Relaxed structures: Zr2Pt2GeSi

In Zr2Pt2GeSi, a fraction x of the Ge atoms was replaced by Sn. Every composition used one cell of 12 atoms with 2 of these sites, and the atoms and the lattice relaxed.

Zr2Pt2GeSi (R3m), relaxed in HSE06:
{"group": "R3m", "cell": {"a": 4.327, "c": 21.2}, "sites": [["Ge", "3a", 0, 0, 0.2499], ["Pt", "3a", 0, 0, 0.1236], ["Pt", "3a", 0, 0, 0.6267], ["Si", "3a", 0, 0, 0.7501], ["Zr", "3a", 0, 0, 0.0002], ["Zr", "3a", 0, 0, 0.4998]]}

Zr2Pt2GeSi (R3m), relaxed in PBEsol:
{"group": "R3m", "cell": {"a": 4.314, "c": 21.14}, "sites": [["Ge", "3a", 0, 0, 0.7502], ["Pt", "3a", 0, 0, 0.3733], ["Pt", "3a", 0, 0, 0.8765], ["Si", "3a", 0, 0, 0.25], ["Zr", "3a", 0, 0, 0.5001], ["Zr", "3a", 0, 0, 0.9999]]}

Zr2Pt2GeSi (started in R3m), relaxed in PBE0:
{"group": "Cm", "cell": {"a": 7.494, "b": 4.327, "c": 7.496, "beta": 109.48}, "sites": [["Ge", "2a", 0.2502, 0.5, 0.2504], ["Pt", "2a", 0.3734, 0, 0.1203], ["Pt", "2a", 0.3764, 0.5, 0.6293], ["Si", "2a", 0.25, 0, 0.75], ["Zr", "2a", 0.0002, 0.5, 0.5007], ["Zr", "2a", 0.4998, 0.5, 0.9994]]}

Zr4Pt4SnGeSi2 (Pm), relaxed in PBEsol:
{"group": "Pm", "cell": {"a": 7.539, "b": 4.35, "c": 7.545, "beta": 109.47}, "sites": [["Ge", "1b", 0.7506, 0.5, 0.7503], ["Pt", "1a", 0.1223, 0, 0.3658], ["Pt", "1a", 0.6317, 0, 0.8818], ["Pt", "1b", 0.1234, 0.5, 0.885], ["Pt", "1b", 0.6231, 0.5, 0.3708], ["Si", "1a", 0.7508, 0, 0.2492], ["Si", "1b", 0.2487, 0.5, 0.249], ["Sn", "1a", 0.2495, 0, 0.7489], ["Zr", "1a", 0.502, 0, 0.4973], ["Zr", "1a", 0.9983, 0, 0.0023], ["Zr", "1b", 0.5041, 0.5, 0.0045], ["Zr", "1b", 0.9954, 0.5, 0.4952]]}

Zr4Pt4SnGeSi2 (Pm), relaxed in r2SCAN:
{"group": "Pm", "cell": {"a": 7.585, "b": 4.377, "c": 7.59, "beta": 109.47}, "sites": [["Ge", "1b", 0.7509, 0.5, 0.7507], ["Pt", "1a", 0.1224, 0, 0.366], ["Pt", "1a", 0.6314, 0, 0.8819], ["Pt", "1b", 0.1237, 0.5, 0.885], ["Pt", "1b", 0.6231, 0.5, 0.3707], ["Si", "1a", 0.7509, 0, 0.2489], ["Si", "1b", 0.2483, 0.5, 0.2485], ["Sn", "1a", 0.2494, 0, 0.749], ["Zr", "1a", 0.5021, 0, 0.4971], ["Zr", "1a", 0.9982, 0, 0.0024], ["Zr", "1b", 0.5044, 0.5, 0.0047], ["Zr", "1b", 0.9952, 0.5, 0.4949]]}

Zr4Pt4SnGeSi2 (Pm), relaxed in PBE0:
{"group": "Pm", "cell": {"a": 7.562, "b": 4.364, "c": 7.566, "beta": 109.48}, "sites": [["Ge", "1b", 0.7508, 0.5, 0.7508], ["Pt", "1a", 0.1224, 0, 0.3663], ["Pt", "1a", 0.6314, 0, 0.8813], ["Pt", "1b", 0.1234, 0.5, 0.8844], ["Pt", "1b", 0.6233, 0.5, 0.3711], ["Si", "1a", 0.7508, 0, 0.249], ["Si", "1b", 0.2484, 0.5, 0.2486], ["Sn", "1a", 0.2495, 0, 0.7493], ["Zr", "1a", 0.5019, 0, 0.497], ["Zr", "1a", 0.9984, 0, 0.0025], ["Zr", "1b", 0.5043, 0.5, 0.0048], ["Zr", "1b", 0.9954, 0.5, 0.4948]]}

Zr2Pt2SnSi (R3m), relaxed in HSE06:
{"group": "R3m", "cell": {"a": 4.4, "c": 21.608}, "sites": [["Pt", "3a", 0, 0, 0.3709], ["Pt", "3a", 0, 0, 0.8777], ["Si", "3a", 0, 0, 0.2509], ["Sn", "3a", 0, 0, 0.7502], ["Zr", "3a", 0, 0, 0.5027], ["Zr", "3a", 0, 0, 0.9978]]}

Zr2Pt2SnSi (R3m), relaxed in PBEsol:
{"group": "R3m", "cell": {"a": 4.386, "c": 21.55}, "sites": [["Pt", "3a", 0, 0, 0.1221], ["Pt", "3a", 0, 0, 0.6293], ["Si", "3a", 0, 0, 0.7493], ["Sn", "3a", 0, 0, 0.2496], ["Zr", "3a", 0, 0, 0.0021], ["Zr", "3a", 0, 0, 0.4975]]}
